Crystal record: ErCo4Ge2 (P42/mnm)

The starting structure is Materials Project mp-1212824.

VASP relaxed the atoms and the lattice in PBE, with PBE PAW potentials (Co, Ge_d, Er_3), a 520 eV cutoff, Gaussian smearing of 0.1 eV and 4×4×7 k-points along the computed cell's own vectors. The spins are collinear and spin–orbit coupling is left out, so no moment has an orbital part. An atom's moment is the part within a sphere round it, so the atoms' moments needn't add up to the cell's. In a test, a search of spin orders like the one below ended with antiparallel spins for three in four known antiferromagnets, and with parallel ones for seven in eight ferromagnets.

Computing times, on virtual CPUs of a shared Intel Xeon server
Method | k-points | Work | Runs | Total CPU time
PBE (VASP) | 4×4×7 | 1 cell of 14 atoms, relaxed | 5 | 8.3 h
A total includes any relaxation, mostly from another method's geometry, and further runs for band edges, spin states, other properties or references, whose cells and meshes can differ.

The 4f electrons of Er are frozen in the core, as in Er³⁺, so no computed moment includes theirs. By Hund's rules the free ion has 9 μB, from spin and orbit together, and a crystal's field can lower that. The PBE formation energy is against the pure elements, each relaxed by the same method, and has no fitted corrections. In a test on known compounds, such values lay typically 0.05 eV per atom from measured enthalpies, and over 0.18 in one case of ten. It doesn't show whether the crystal is stable against other compounds.

The crystal is tetragonal (P42/mnm). Its 14-atom cell in fractional coordinates:
a, b, c = 7.23, 7.23, 3.689 Å; α, β, γ = 90°, 90°, 90°
Co 0.5804 0.1469 0
Co 0.4196 0.8531 0
Co 0.6469 0.9196 0.5
Co 0.0804 0.3531 0.5
Co 0.3531 0.0804 0.5
Co 0.9196 0.6469 0.5
Co 0.1469 0.5804 0
Co 0.8531 0.4196 0
Ge 0.2772 0.2772 0
Ge 0.7228 0.7228 0
Ge 0.7772 0.2228 0.5
Ge 0.2228 0.7772 0.5
Er 0 0 0
Er 0.5 0.5 0.5

Spin moments in μB, without the 4f electrons of Er, in the same order of atoms:
PBE: 0.09 0.09 0.09 0.09 0.09 0.09 0.09 0.09 −0.01 −0.01 −0.01 −0.01 −0.02 −0.02

Net spin moment of the 14-atom cell, without the 4f electrons of Er: PBE gives 0.62 μB
Formation energy: PBE gives −0.388 eV/atom
Volume: PBE gives 13.78 Å³ per atom

In PBE the state given has no atom with a moment of 0.1 μB or more, and no gap or one of under 0.1 eV. Its spins started with sizes of 2.5 μB on Co. The crystal was first relaxed from a start with parallel spins, and two other patterns of signs were then tried at that geometry. The first state is the one given. The nearest other had antiparallel spins that cancel, and lay within 1 meV per atom of Co of it, above or below. So small a difference leaves the true order open. The relaxation kept the symmetry of the atoms and their starting spins. Any distortions of under 0.02 Å were then averaged out.